Relaxed structures: InSiTe3

In InSiTe3, every In atom was replaced by Al, Ga or Tl. Each began in the structure of InSiTe3, and the atoms and the lattice relaxed within its symmetry.

InSiTe3 (C2/m), relaxed in r2SCAN+D3(BJ) (VASP):
{"group": "C2/m", "cell": {"a": 7.066, "b": 12.245, "c": 7.675, "beta": 107.63}, "sites": [["In", "4g", 0, 0.167, 0], ["Si", "4i", 0.0524, 0.5, 0.158], ["Te", "4i", 0.2466, 0, 0.2591], ["Te", "8j", 0.2448, 0.1695, 0.7411]]}

InSiTe3 (C2/m), relaxed in rev-vdW-DF2 (VASP):
{"group": "C2/m", "cell": {"a": 7.099, "b": 12.303, "c": 7.624, "beta": 107.76}, "sites": [["In", "4g", 0, 0.167, 0], ["Si", "4i", 0.053, 0.5, 0.1606], ["Te", "4i", 0.2467, 0, 0.2647], ["Te", "8j", 0.2426, 0.1701, 0.7353]]}

InSiTe3 (C2/m), relaxed in LDA (SIESTA):
{"group": "C2/m", "cell": {"a": 7.003, "b": 12.137, "c": 7.432, "beta": 107.93}, "sites": [["In", "4g", 0, 0.167, 0], ["Si", "4i", 0.0538, 0.5, 0.1635], ["Te", "4i", 0.2447, 0, 0.2685], ["Te", "8j", 0.2401, 0.1716, 0.7316]]}

AlSiTe3 (C2/m), relaxed in rev-vdW-DF2 (VASP):
{"group": "C2/m", "cell": {"a": 6.877, "b": 11.918, "c": 7.482, "beta": 107.59}, "sites": [["Al", "4g", 0, 0.167, 0], ["Si", "4i", 0.0535, 0.5, 0.1614], ["Te", "4i", 0.2263, 0, 0.2515], ["Te", "8j", 0.2387, 0.1784, 0.7497]]}

AlSiTe3 (C2/m), relaxed in LDA (SIESTA):
{"group": "C2/m", "cell": {"a": 6.807, "b": 11.797, "c": 7.331, "beta": 107.74}, "sites": [["Al", "4g", 0, 0.167, 0], ["Si", "4i", 0.0542, 0.5, 0.1638], ["Te", "4i", 0.2256, 0, 0.2546], ["Te", "8j", 0.2371, 0.1791, 0.7465]]}

GaSiTe3 (C2/m), relaxed in r2SCAN+D3(BJ) (VASP):
{"group": "C2/m", "cell": {"a": 6.868, "b": 11.906, "c": 7.506, "beta": 107.49}, "sites": [["Ga", "4g", 0, 0.167, 0], ["Si", "4i", 0.0534, 0.5, 0.1607], ["Te", "4i", 0.2309, 0, 0.2512], ["Te", "8j", 0.2408, 0.1761, 0.75]]}

GaSiTe3 (C2/m), relaxed in rev-vdW-DF2 (VASP):
{"group": "C2/m", "cell": {"a": 6.907, "b": 11.971, "c": 7.468, "beta": 107.71}, "sites": [["Ga", "4g", 0, 0.1671, 0], ["Si", "4i", 0.0541, 0.5, 0.1633], ["Te", "4i", 0.2315, 0, 0.2567], ["Te", "8j", 0.2381, 0.1767, 0.7442]]}

GaSiTe3 (C2/m), relaxed in LDA (SIESTA):
{"group": "C2/m", "cell": {"a": 6.829, "b": 11.832, "c": 7.298, "beta": 107.89}, "sites": [["Ga", "4g", 0, 0.1671, 0], ["Si", "4i", 0.0548, 0.5, 0.1661], ["Te", "4i", 0.2301, 0, 0.2602], ["Te", "8j", 0.2361, 0.1778, 0.7407]]}

TlSiTe3 (C2/m), relaxed in rev-vdW-DF2 (VASP):
{"group": "C2/m", "cell": {"a": 7.301, "b": 12.429, "c": 7.567, "beta": 111.68}, "sites": [["Si", "4i", 0.0654, 0.5, 0.1676], ["Te", "4i", 0.2142, 0.5, 0.7098], ["Te", "8j", 0.2262, 0.1658, 0.7124], ["Tl", "4g", 0, 0.1666, 0]]}

TlSiTe3 (C2/m), relaxed in LDA (SIESTA):
{"group": "C2/m", "cell": {"a": 7.14, "b": 12.269, "c": 7.374, "beta": 110.23}, "sites": [["Si", "4i", 0.061, 0.5, 0.1687], ["Te", "4i", 0.2297, 0.5, 0.7126], ["Te", "8j", 0.23, 0.1675, 0.7124], ["Tl", "4g", 0, 0.1666, 0]]}

AlSiTe3 (C2/m), held on the lattice of InSiTe3, relaxed in r2SCAN+D3(BJ) (VASP):
{"group": "C2/m", "cell": {"a": 7.065, "b": 12.244, "c": 7.675, "beta": 107.63}, "sites": [["Al", "4g", 0, 0.1671, 0], ["Si", "4i", 0.052, 0.5, 0.1565], ["Te", "4i", 0.2286, 0, 0.2383], ["Te", "8j", 0.2462, 0.1751, 0.7624]]}

AlSiTe3 (C2/m), held on the lattice of InSiTe3, relaxed in rev-vdW-DF2 (VASP):
{"group": "C2/m", "cell": {"a": 7.098, "b": 12.304, "c": 7.624, "beta": 107.77}, "sites": [["Al", "4g", 0, 0.1671, 0], ["Si", "4i", 0.0526, 0.5, 0.1591], ["Te", "4i", 0.2279, 0, 0.2428], ["Te", "8j", 0.2441, 0.176, 0.7579]]}

AlSiTe3 (C2/m), held on the lattice of InSiTe3, relaxed in LDA (SIESTA):
{"group": "C2/m", "cell": {"a": 7.002, "b": 12.139, "c": 7.434, "beta": 107.92}, "sites": [["Al", "4g", 0, 0.1672, 0], ["Si", "4i", 0.0535, 0.5, 0.1622], ["Te", "4i", 0.2268, 0, 0.247], ["Te", "8j", 0.2419, 0.177, 0.7535]]}
